Relaxed structures: Ga2Al3Sb5

Films of Ga2Al3Sb5 with (100) faces were cut to different thicknesses. Each has the bulk's composition, and bare surfaces. Indices refer to the conventional cell of the ordered crystal (I-4m2). On the cubic axes of the simpler crystal in which Al and Ga aren't told apart, (100) is of the type {110}. The in-plane lattice was held at the bulk's, and all atoms relaxed.

Ga2Al3Sb5 (I-4m2), relaxed in HSE06:
{"group": "I-4m2", "cell": {"a": 4.358, "c": 30.734}, "sites": [["Al", "2a", 0, 0, 0], ["Al", "4e", 0, 0, 0.3996], ["Ga", "4e", 0, 0, 0.2003], ["Sb", "2c", 0, 0.5, 0.25], ["Sb", "4f", 0, 0.5, 0.0502], ["Sb", "4f", 0, 0.5, 0.6505]]}

Ga2Al3Sb5 (I-4m2), relaxed in PBEsol:
{"group": "I-4m2", "cell": {"a": 4.347, "c": 30.61}, "sites": [["Al", "2a", 0, 0, 0], ["Al", "4e", 0, 0, 0.3994], ["Ga", "4e", 0, 0, 0.2005], ["Sb", "2c", 0, 0.5, 0.25], ["Sb", "4f", 0, 0.5, 0.0503], ["Sb", "4f", 0, 0.5, 0.6508]]}

The (100) surface of Ga2Al3Sb5 (I-4m2), 4.3 Å film, relaxed in HSE06:
20
Lattice="4.3582 0 0 0 30.7341 0 0 0 15.1737" pbc="T T F"
Sb 0 1.623 5.925
Sb 0 14.322 6.107
Sb 0 7.9 6.254
Sb 0 20.008 6.428
Sb 0 26.527 6.444
Al 2.179 2.669 7.026
Ga 2.179 9.009 7.261
Al 2.179 15.207 7.345
Ga 2.179 21.137 7.416
Al 2.179 27.586 7.515
Al 0 12.219 7.659
Ga 0 5.77 7.757
Al 0 30.574 7.829
Ga 0 24.376 7.913
Al 0 18.036 8.148
Sb 2.179 4.641 8.746
Sb 2.179 11.16 8.73
Sb 2.179 23.267 8.92
Sb 2.179 29.689 9.067
Sb 2.179 16.99 9.249

The (100) surface of Ga2Al3Sb5 (I-4m2), 4.3 Å film, relaxed in PBEsol:
20
Lattice="4.3473 0 0 0 30.61 0 0 0 15.1737" pbc="T T F"
Sb 0 1.466 5.778
Sb 0 14.486 5.953
Sb 0 19.71 6.453
Sb 0 26.677 6.534
Sb 0 7.877 6.57
Al 2.174 2.425 6.987
Ga 2.174 20.902 7.336
Al 2.174 15.156 7.351
Ga 2.174 9.03 7.487
Al 0 12.363 7.495
Ga 0 24.335 7.687
Al 2.174 27.668 7.679
Ga 0 5.597 7.838
Al 0 30.461 7.823
Al 0 17.73 8.187
Sb 2.174 11.372 8.64
Sb 2.174 23.182 8.604
Sb 2.174 4.405 8.721
Sb 2.174 29.791 9.221
Sb 2.174 16.771 9.396

The (100) surface of Ga2Al3Sb5 (I-4m2), 4.3 Å film, relaxed in r2SCAN:
20
Lattice="4.3603 0 0 0 30.7409 0 0 0 15.1737" pbc="T T F"
Sb 0 1.629 5.919
Sb 0 14.329 6.114
Sb 0 7.896 6.262
Sb 0 20.017 6.434
Sb 0 26.523 6.459
Al 2.18 2.68 7.013
Ga 2.18 8.999 7.262
Al 2.18 15.219 7.347
Ga 2.18 21.141 7.413
Al 2.18 27.586 7.522
Al 0 12.216 7.652
Ga 0 5.77 7.761
Al 0 30.589 7.827
Ga 0 24.369 7.911
Al 0 18.05 8.161
Sb 2.18 4.646 8.74
Sb 2.18 11.153 8.715
Sb 2.18 23.266 8.911
Sb 2.18 29.7 9.06
Sb 2.18 17 9.255

The (100) surface of Ga2Al3Sb5 (I-4m2), 6.5 Å film, relaxed in HSE06:
30
Lattice="4.3582 0 0 0 30.7341 0 0 0 17.3474" pbc="T T F"
Sb 0 1.506 6.246
Sb 0 13.795 6.244
Sb 0 26.091 6.238
Sb 0 7.648 6.251
Sb 0 19.961 6.254
Ga 2.179 8.985 6.932
Al 2.179 27.421 6.931
Al 2.179 2.824 6.954
Al 2.179 15.111 6.954
Ga 2.179 21.285 6.952
Al 0 0.295 8.674
Sb 2.179 4.857 8.674
Ga 0 6.451 8.674
Sb 2.179 10.991 8.674
Al 0 12.584 8.674
Sb 2.179 17.145 8.674
Al 0 18.738 8.674
Sb 2.179 23.308 8.674
Ga 0 24.901 8.674
Sb 2.179 29.434 8.674
Al 2.179 2.824 10.393
Ga 2.179 8.985 10.415
Al 2.179 15.111 10.393
Ga 2.179 21.285 10.396
Al 2.179 27.421 10.416
Sb 0 1.506 11.102
Sb 0 7.648 11.096
Sb 0 13.795 11.103
Sb 0 19.961 11.093
Sb 0 26.091 11.11

The (100) surface of Ga2Al3Sb5 (I-4m2), 6.5 Å film, relaxed in PBEsol:
30
Lattice="4.3473 0 0 0 30.61 0 0 0 17.3474" pbc="T T F"
Sb 0 1.495 6.237
Sb 0 13.727 6.236
Sb 0 19.881 6.247
Sb 0 25.962 6.237
Sb 0 7.612 6.252
Al 2.174 2.805 6.984
Ga 2.174 8.939 6.952
Al 2.174 15.036 6.984
Ga 2.174 21.188 6.974
Al 2.174 27.292 6.958
Al 0 0.323 8.674
Sb 2.174 4.866 8.674
Ga 0 6.459 8.674
Sb 2.174 10.953 8.674
Al 0 12.556 8.674
Sb 2.174 17.096 8.674
Al 0 18.697 8.674
Sb 2.174 23.221 8.674
Ga 0 24.815 8.674
Sb 2.174 29.329 8.674
Al 2.174 2.805 10.363
Ga 2.174 8.939 10.395
Al 2.174 15.036 10.363
Ga 2.174 21.188 10.373
Al 2.174 27.292 10.389
Sb 0 1.495 11.11
Sb 0 7.612 11.096
Sb 0 13.727 11.112
Sb 0 19.881 11.1
Sb 0 25.962 11.11

The (100) surface of Ga2Al3Sb5 (I-4m2), 6.5 Å film, relaxed in r2SCAN:
30
Lattice="4.3603 0 0 0 30.7409 0 0 0 17.3474" pbc="T T F"
Sb 0 1.51 6.242
Sb 0 13.797 6.24
Sb 0 26.09 6.236
Sb 0 7.651 6.253
Sb 0 19.975 6.253
Al 2.18 2.831 6.946
Ga 2.18 8.982 6.933
Al 2.18 15.115 6.946
Al 2.18 27.425 6.922
Ga 2.18 21.291 6.952
Al 0 0.294 8.674
Sb 2.18 4.863 8.674
Ga 0 6.457 8.674
Sb 2.18 10.984 8.674
Al 0 12.582 8.674
Sb 2.18 17.149 8.674
Al 0 18.746 8.674
Sb 2.18 23.311 8.674
Ga 0 24.903 8.674
Sb 2.18 29.435 8.674
Al 2.18 2.831 10.401
Ga 2.18 8.982 10.415
Al 2.18 15.115 10.401
Ga 2.18 21.291 10.395
Al 2.18 27.425 10.425
Sb 0 1.51 11.105
Sb 0 7.651 11.095
Sb 0 13.797 11.108
Sb 0 19.975 11.095
Sb 0 26.09 11.111

The (100) surface of Ga2Al3Sb5 (I-4m2), 8.7 Å film, relaxed in HSE06:
40
Lattice="4.3582 0 0 0 30.7341 0 0 0 19.5211" pbc="T T F"
Sb 0 1.504 6.209
Sb 0 7.647 6.225
Sb 0 13.801 6.195
Sb 0 19.967 6.213
Sb 0 26.08 6.22
Ga 2.179 8.916 7.03
Al 2.179 15.039 7.047
Ga 2.179 21.216 7.043
Al 2.179 27.34 7.048
Al 2.179 2.747 7.056
Al 0 0.183 8.539
Ga 0 6.323 8.549
Al 0 12.476 8.524
Al 0 18.625 8.533
Ga 0 24.764 8.553
Sb 2.179 4.775 8.747
Sb 2.179 10.923 8.734
Sb 2.179 17.069 8.737
Sb 2.179 29.36 8.749
Sb 2.179 23.218 8.751
Sb 0 1.702 10.784
Sb 0 7.851 10.77
Sb 0 13.993 10.772
Sb 0 20.142 10.774
Sb 0 26.29 10.787
Al 2.179 3.258 10.988
Ga 2.179 9.397 10.968
Al 2.179 15.55 10.982
Ga 2.179 21.69 10.972
Al 2.179 27.843 10.997
Ga 0 5.849 12.478
Al 0 11.973 12.473
Al 0 18.114 12.466
Ga 0 24.283 12.491
Al 0 30.406 12.474
Sb 2.179 4.6 13.308
Sb 2.179 10.713 13.301
Sb 2.179 16.871 13.312
Sb 2.179 23.014 13.296
Sb 2.179 29.168 13.327

The (100) surface of Ga2Al3Sb5 (I-4m2), 8.7 Å film, relaxed in PBEsol:
40
Lattice="4.3473 0 0 0 30.61 0 0 0 19.5211" pbc="T T F"
Sb 0 1.496 6.196
Sb 0 7.616 6.239
Sb 0 13.736 6.188
Sb 0 19.893 6.207
Sb 0 25.955 6.225
Al 2.174 2.719 7.088
Ga 2.174 8.87 7.061
Al 2.174 14.957 7.085
Ga 2.174 21.12 7.067
Al 2.174 27.205 7.085
Al 0 0.2 8.532
Al 0 12.438 8.525
Al 0 18.568 8.53
Ga 0 6.308 8.557
Ga 0 24.667 8.559
Sb 2.174 10.883 8.744
Sb 2.174 17.013 8.746
Sb 2.174 4.769 8.754
Sb 2.174 23.129 8.756
Sb 2.174 29.254 8.754
Sb 0 1.708 10.775
Sb 0 7.824 10.765
Sb 0 13.949 10.767
Sb 0 20.074 10.767
Sb 0 26.188 10.777
Al 2.174 3.263 10.991
Ga 2.174 9.362 10.962
Al 2.174 15.505 10.989
Ga 2.174 21.613 10.964
Al 2.174 27.743 10.996
Al 0 11.9 12.436
Al 0 18.024 12.433
Al 0 30.262 12.436
Ga 0 5.815 12.454
Ga 0 24.175 12.46
Sb 2.174 4.588 13.314
Sb 2.174 10.65 13.296
Sb 2.174 16.801 13.325
Sb 2.174 22.921 13.282
Sb 2.174 29.041 13.333

The (100) surface of Ga2Al3Sb5 (I-4m2), 8.7 Å film, relaxed in r2SCAN:
40
Lattice="4.3603 0 0 0 30.7409 0 0 0 19.5211" pbc="T T F"
Sb 0 1.508 6.207
Sb 0 7.646 6.234
Sb 0 13.799 6.192
Sb 0 19.982 6.216
Sb 0 26.072 6.222
Al 2.18 2.758 7.038
Ga 2.18 8.913 7.029
Al 2.18 15.046 7.028
Ga 2.18 21.227 7.039
Al 2.18 27.342 7.032
Al 0 0.183 8.541
Al 0 12.477 8.528
Al 0 18.632 8.537
Ga 0 6.328 8.559
Ga 0 24.768 8.562
Sb 2.18 4.78 8.739
Sb 2.18 10.92 8.726
Sb 2.18 17.071 8.726
Sb 2.18 23.225 8.745
Sb 2.18 29.362 8.737
Sb 0 1.701 10.795
Sb 0 7.854 10.776
Sb 0 13.992 10.784
Sb 0 20.15 10.782
Sb 0 26.29 10.795
Al 2.18 3.262 10.984
Ga 2.18 9.398 10.96
Al 2.18 15.553 10.98
Ga 2.18 21.698 10.962
Al 2.18 27.847 10.993
Ga 0 5.856 12.482
Al 0 11.971 12.489
Al 0 18.129 12.483
Ga 0 24.283 12.492
Al 0 30.416 12.493
Sb 2.18 4.611 13.305
Sb 2.18 10.702 13.299
Sb 2.18 16.878 13.314
Sb 2.18 23.017 13.287
Sb 2.18 29.17 13.33
